CsLiO2 (C2/c)

This crystal was modelled from CsKO2 (C2/c) by replacing K by Li.

We optimised the atoms and lattice with plane-wave r2SCAN in VASP, keeping the symmetry. We then ran G0W0@r2SCAN (VASP) on the result. For comparison we relaxed it with PBEsol (VASP).

Computing times, on virtual CPUs of a shared Intel Xeon server
Method | k-points | One run
r2SCAN (VASP) | 6×6×4 | 5.9 min on 1 CPU
PBEsol (VASP) | 6×6×4 | 2.2 min on 1 CPU
LAK (VASP) | 6×6×4 | 7.9 min on 1 CPU
sX-LDA (VASP) | 3×3×2 | 4.6 min on 2 CPUs
G0W0@r2SCAN (VASP) | 3×3×3 | 10 min on 16 CPUs
evGW0@r2SCAN (VASP) | 2×2×2 | 11 min on 16 CPUs
One run is the wall time to compute the 8-atom cell from scratch, at fixed geometry with those k-points, plus any analysis of its bands, orbitals and charges, which differs between methods.

An atom moved by 0.9 Å as the cell relaxed, so its bonds may not be those that it was built with. The cell's proportions changed by 59% as it relaxed. The G0W0@r2SCAN gap is rough, as its basis and k-mesh aren't fully converged. A review of the runs doubts the band gap from evGW0@r2SCAN (VASP), as the step to a band edge, which was taken from another method's bands, may not hold here. A review of the runs doubts the band gap from G0W0@r2SCAN (VASP), as the k-points may have missed a band edge, or a crossing of bands.

The crystal is monoclinic (C2/c). Its primitive cell in POSCAR format:
CsLiO2
1.0
3.5447 -4.2834 -0.5605
3.5447 4.2834 -0.5605
-2.1531 0 5.5836
O Li Cs
4 2 2
Direct
0.08 0.4292 0.4333
0.92 0.5708 0.5667
0.5708 0.92 0.0667
0.4292 0.08 0.9333
0.2911 0.7089 0.75
0.7089 0.2911 0.25
0.8741 0.1259 0.75
0.1259 0.8741 0.25

At 0 K, the machine-learned potential SevenNet-l3i5 finds a vibration that is very soft or unstable.

Property | r2SCAN | G0W0@r2SCAN | PBEsol
Band gap (eV) | 2.98 | 5.10 | 2.46
Formation energy (eV/atom) | −1.325 | n/a | −1.245
Volume per atom (Å³) | 19.90 | n/a | 19.26
Harmonic-mean hole mass (m_e) | 2.45 | n/a | 2.13

In r2SCAN the gap is indirect; the valence edge is mainly O p; the conduction edge is mainly O p. The self-consistent evGW0@r2SCAN in the program VASP gives a band gap of 5.10 eV. The machine-learned potential SevenNet-l3i5 disagrees on the volume per atom, giving 21.68 Å³. HLE17 in the program VASP has no result, as it failed a test of convergence. The hybrid HSE06 in the program VASP has no result, as it relaxes the crystal to another structure.